Crystal record: La8Y2Sb2SeS3 (C2/m)

This crystal was derived from La4BiSbSe2 (P2/m) by replacing Bi by Al, then replacing 75% of the Se by S in an ordered pattern, then replacing Al by Y.

The DFT code relaxed the cell in r2SCAN, with the DFT code's soft PAW datasets, plane waves to 500 eV, Gaussian smearing of 0.1 eV. A copy was also relaxed with the hybrid HSE06 and PBEsol.

Computing times, on virtual CPUs of a shared AMD EPYC server
Method | k-points | One run
r2SCAN | 4×4×4 | 1.8 min on 2 CPUs
PBEsol | 4×4×4 | 2 min on 1 CPU
r2SCAN+SOC | 4×4×4 | 2.4 min on 4 CPUs
HSE06 | 4×4×4 | 95 s on 8 CPUs
HISS | 4×4×4 | 87 s on 8 CPUs
One run is the wall time to compute the 16-atom cell from scratch, at fixed geometry with those k-points, plus any analysis of its bands, orbitals and charges, which differs between methods.

The cell's proportions changed by 37% as it relaxed. A machine-learned potential finds that this structure, once disturbed, distorts and gains at least 47 meV per atom. The formation energy's elemental references include the S8 molecule. HSE06 tends to make a metal's bands too wide and its moments too large, so a GGA is often nearer to measurement. The density of states is a broadened average over interpolated bands, and can be 20% or more from the value at the Fermi level itself.

data_La8Y2Sb2SeS3
_symmetry_space_group_name_H-M 'C2/m'
_symmetry_Int_Tables_number 12
_cell_length_a 13.446
_cell_length_b 8.424
_cell_length_c 9.494
_cell_angle_alpha 90
_cell_angle_beta 114.77
_cell_angle_gamma 90
loop_
_atom_site_label
_atom_site_fract_x
_atom_site_fract_y
_atom_site_fract_z
S1 0.25 0.25 0.5
S2 0 0 0.5
Se1 0 0.5 0.5
Sb1 0.25 0.25 0
La1 0.2284 0 0.716
La2 0.2671 0 0.2778
La3 0.0182 0.2442 0.2987
Y1 0 0 0
Y2 0 0.5 0

At 0 K, the machine-learned potential PET-OMat-S finds it unstable, with imaginary vibration at the zone centre (down to 92i cm⁻¹).

Property | Method and value
Formation energy (eV/atom) | r2SCAN gives −1.305, HSE06 gives −1.270, PBEsol gives −1.163
Volume per atom (Å³) | r2SCAN gives 30.51, HSE06 gives 30.43, PBEsol gives 28.95
Density of states within 0.4 eV of E_F (states/eV per atom) | r2SCAN gives 0.95, HSE06 gives 0.74, PBEsol gives 1.03

It has no band gap in r2SCAN, and the states at the Fermi level are mainly La d and Y d. It has none in HSE06 or HISS either.